Relaxed structures: CrAg3S4

In CrAg3S4, one S atom in 16 was replaced by As, Br or Sb. All runs used one cell of 32 atoms, in which the atoms and the lattice relaxed.

CrAg3S4 (I-42m), spin-polarized, relaxed in PBEsol:
{"group": "I-42m", "cell": {"a": 5.576, "c": 10.699}, "sites": [["Ag", "2a", 0, 0, 0], ["Ag", "4d", 0, 0.5, 0.25], ["Cr", "2b", 0, 0, 0.5], ["S", "8i", 0.2229, 0.2229, 0.6126]]}

As substituting for S in CrAg3S4 (I-42m), 1 in 16, spin-polarized, relaxed in PBEsol:
32
Lattice="5.5439 5.5439 0 -5.599 5.599 0.0216 -0.0485 5.5924 10.7909" pbc="T T T"
Cr -2.829 8.373 0.038
S -1.578 4.04 1.214
S -4.077 7.127 1.233
S 1.504 7.122 1.214
S -1.583 9.621 1.233
Ag -0.011 2.803 2.663
Ag -2.775 5.623 2.699
Ag 2.741 5.555 2.663
Ag -0.079 8.319 2.699
S 4.317 6.771 4.124
S 1.201 4.343 4.159
S -1.3 6.844 4.243
As 1.194 9.894 4.25
Cr -0.031 5.575 5.407
Ag 2.815 8.273 5.406
Ag -2.874 8.418 5.394
Cr -0.106 11.194 5.479
S 1.19 6.836 6.625
S 4.252 9.898 6.625
S -1.317 9.897 6.658
S 1.191 12.404 6.658
Ag -0.04 8.367 8.118
Ag 2.721 11.128 8.118
Ag -2.843 11.188 8.09
Ag -0.1 13.931 8.09
S -1.599 7.143 9.596
S -4.088 9.631 9.568
S 1.47 9.618 9.614
S -1.646 12.734 9.603
Cr -2.849 8.393 10.778
Ag -5.629 11.173 10.765
Ag -0.091 11.178 10.787

Br substituting for S in CrAg3S4 (I-42m), 1 in 16, spin-polarized, relaxed in PBEsol:
32
Lattice="5.5891 5.5891 0 -5.6353 5.6353 0.0089 -0.0319 5.6209 10.7458" pbc="T T T"
Ag -0.041 5.63 0.061
S -1.498 3.96 1.216
S 1.629 7.087 1.216
S -4.146 7.207 1.184
S -1.618 9.735 1.184
Ag -2.453 5.898 2.326
Ag -0.309 8.042 2.326
Ag 0.034 2.767 2.764
Ag 2.822 5.555 2.764
Br 1.242 9.936 4.026
S 1.191 4.398 4.191
S -1.329 6.918 4.247
S 4.321 6.857 4.199
Cr -0.055 5.644 5.406
Ag -2.896 8.485 5.396
Cr -0.082 11.261 5.44
Ag 2.92 8.258 5.655
S -1.345 10.009 6.623
S 1.169 12.523 6.623
S 1.176 6.869 6.652
S 4.309 10.002 6.652
Ag -0.051 8.493 8.056
Ag -2.895 11.245 8.105
Ag 2.685 11.229 8.056
Ag -0.067 14.073 8.105
S -1.608 7.197 9.489
S -1.613 12.791 9.542
S -4.104 9.693 9.596
S 1.497 9.681 9.565
Ag -0.054 5.643 10.681
Cr -2.829 8.418 10.734
Cr 2.762 8.416 10.73

Sb substituting for S in CrAg3S4 (I-42m), 1 in 16, spin-polarized, relaxed in PBEsol:
32
Lattice="5.5495 5.5495 0 -5.6196 5.6196 0.0278 -0.062 5.6115 10.8453" pbc="T T T"
Cr 2.766 2.783 0.018
Ag -0.093 5.643 0.049
S -1.594 4.032 1.209
S -4.122 7.139 1.219
S 1.518 7.143 1.209
S -1.589 9.672 1.219
Ag -2.624 5.785 2.619
Ag -0.236 8.173 2.619
Ag 0.001 2.821 2.655
Ag 2.729 5.548 2.655
S 1.151 4.398 4.149
S 4.36 6.739 4.081
Sb 1.298 9.801 4.219
S -1.378 6.927 4.362
Cr -0.061 5.611 5.449
Ag -2.99 8.54 5.459
Ag 2.985 8.114 5.599
Cr -0.174 11.273 5.587
S 1.138 6.882 6.687
S -1.338 9.903 6.721
S 4.217 9.961 6.687
S 1.196 12.437 6.721
Ag -2.868 11.254 8.101
Ag -0.155 13.967 8.101
Ag -0.046 8.419 8.214
Ag 2.681 11.145 8.214
S -4.089 9.638 9.558
S -1.687 12.786 9.643
S -1.6 7.15 9.653
S 1.425 9.674 9.723
Cr -2.865 8.414 10.803
Ag -5.619 11.168 10.765
